Crystal record: TiZr2VSi4 (Pmm2)

This crystal was modelled from TiZr2TaSi4 (Pmm2; itself made from TiSi by substitution) by replacing Ta by V.

Quantum ESPRESSO relaxed the cell in PBE, with PseudoDojo 0.4.1 norm-conserving PBE pseudopotentials, cutoffs of 80 Ry for the orbitals and 320 Ry for the density, and Gaussian smearing of 0.1 eV. A copy was also relaxed with the machine-learned potential PET-OMat-S.

Computing times, on virtual CPUs of a shared server
Method | k-points | One run
PBE (Quantum ESPRESSO) | 9×5×7 | 2 min on 8 CPUs
PET-OMat-S | n/a | under 1 s on 1 CPU
One run is the wall time to compute the 8-atom cell from scratch, at fixed geometry with those k-points, plus any analysis of its bands, orbitals and charges, which differs between methods.

A machine-learned potential finds that this structure, once disturbed, distorts and gains at least 285 meV per atom. The relaxed crystal lies within 0.1 Å of the higher symmetry Pmmm. In a test of crystals so near a higher symmetry, about one in twenty had stopped over 1 meV per atom short of its minimum. The density of states is a broadened average over interpolated bands, and can be 20% or more from the value at the Fermi level itself.

{"space_group": "Pmm2 (No. 25)", "abc_angstrom": [3.71, 7.566, 4.546], "angles": [90, 90, 90], "sites": [["Si", "2g", 0, 0.2292, 0.5493], ["Si", "2h", 0.5, 0.2312, 0.0538], ["Ti", "1a", 0, 0, 0.0474], ["Zr", "1b", 0, 0.5, 0.0516], ["Zr", "1d", 0.5, 0.5, 0.5518], ["V", "1c", 0.5, 0, 0.5489]]}

Method | Formation energy (eV/atom) | Volume per atom (Å³) | Density of states at E_F (states/eV per atom)
PBE | −0.435 | 15.95 | 0.57
PET-OMat-S | −0.441 | 16.13 | n/a

It has no band gap in PBE, and the states at the Fermi level are mainly Zr d, V d and Ti d.

At 0 K, PET-OMat-S finds a vibration that is very soft or unstable.